Computed properties of Y3GaAl2N6 (P3m1)

This crystal was derived from In3GaAl2N6 (P3m1; itself made from AlN by substitution) by rearranging the Al and Ga atoms into a pattern of space group P3m1, then replacing In by Y.

Method
We optimised the atoms and lattice with plane-wave PBEsol in VASP, keeping the symmetry. We then ran the hybrid HSE06@PBE (GPAW) on the result. For comparison we relaxed it with the machine-learned potential PET-OMat-S.

Computing times, on virtual CPUs of a shared server
Method | k-points | One run
PBEsol (VASP) | 8×8×1 | not given
HSE06@PBE (GPAW) | 5×5×1 | 6.7 min on 8 CPUs
PET-OMat-S | n/a | under 1 s on 1 CPU
One run is the wall time to compute the 24-atom cell from scratch, at fixed geometry with those k-points, plus any analysis of its bands, orbitals and charges, which differs between methods.

Structure
The crystal is trigonal (P3m1). Its primitive cell in extended XYZ format, in Å:
24
Lattice="2.9943 0 -1.7288 -2.9943 0 -1.7288 0 32.9306 0" pbc="T T T"
N 0 12.117 0
N 0 28.451 0
N -0.998 14.4 -1.729
N -0.998 30.876 -1.729
N 0 5.88 0
N 0 22.201 0
N -0.998 9.051 -1.729
N -0.998 25.373 -1.729
N 0 0.44 0
N 0 16.761 0
N -0.998 3.537 -1.729
N -0.998 19.86 -1.729
Al -0.998 5.393 -1.729
Al -0.998 21.715 -1.729
Al -0.998 16.267 -1.729
Al 0 13.978 0
Ga -0.998 32.83 -1.729
Ga 0 30.381 0
Y -0.998 11.342 -1.729
Y -0.998 27.663 -1.729
Y 0 8.198 0
Y 0 24.518 0
Y 0 2.755 0
Y 0 19.083 0

Properties
Property | PBEsol | HSE06@PBE | PET-OMat-S
Band gap (eV) | 1.41 | 2.51 | n/a
Formation energy (eV/atom) | −1.215 | n/a | −1.151
Volume per atom (Å³) | 14.21 | n/a | 14.64
Bulk modulus (GPa) | n/a | n/a | 126

In PBEsol the gap is indirect; the valence edge is mainly N p.

Stability
At 0 K, PET-OMat-S finds no imaginary vibration at the zone centre.